Orthorhombic HfVB2 from first principles

HfVB2 was built from HfTiB2 (Pmc21; itself made from TiB by substitution) by replacing Ti by V.

How was it computed?
Structure relaxed by PBEsol in the program VASP. Relaxed separately: the machine-learned potential PET-MAD-S 1.6.

Computing times, on virtual CPUs of a shared server
Method | k-points | One run
PBEsol (VASP) | 13×8×6 | 2.9 min on 1 CPU
r2SCAN+rVV10 (VASP) | 13×8×6 | 7.6 min on 2 CPUs
PET-MAD-S 1.6 | n/a | under 1 s on 1 CPU
One run is the wall time to compute the 8-atom cell from scratch, at fixed geometry with those k-points, plus any analysis of its bands, orbitals and charges, which differs between methods.

The density of states is a broadened average over interpolated bands, and can be 20% or more from the value at the Fermi level itself.

What does the calculation predict?
Method | Formation energy (eV/atom) | Volume per atom (Å³) | Bulk modulus (GPa) | Density of states at E_F (states/eV per atom)
PBEsol | −0.775 | 10.85 | n/a | 0.38
PET-MAD-S 1.6 | −0.822 | 11.02 | 200 | n/a

It has no band gap in PBEsol, and the states at the Fermi level are mainly V d and Hf d.

What is known of its stability?
At 0 K, PET-MAD-S 1.6 finds no imaginary vibration in a supercell of 32 atoms.

Where are the atoms?
The crystal is orthorhombic (Pmc21). Its primitive cell in extended XYZ format, in Å:
8
Lattice="3.0602 0 0 0 0 -4.6899 0 6.0467 0" pbc="T T T"
B 0 3.22 -2.967
B 1.53 2.888 -3.825
B 1.53 5.911 -0.865
B 0 0.196 -1.723
V 1.53 1.932 -1.799
V 1.53 4.955 -2.891
Hf 0 4.054 -0.594
Hf 0 1.031 -4.096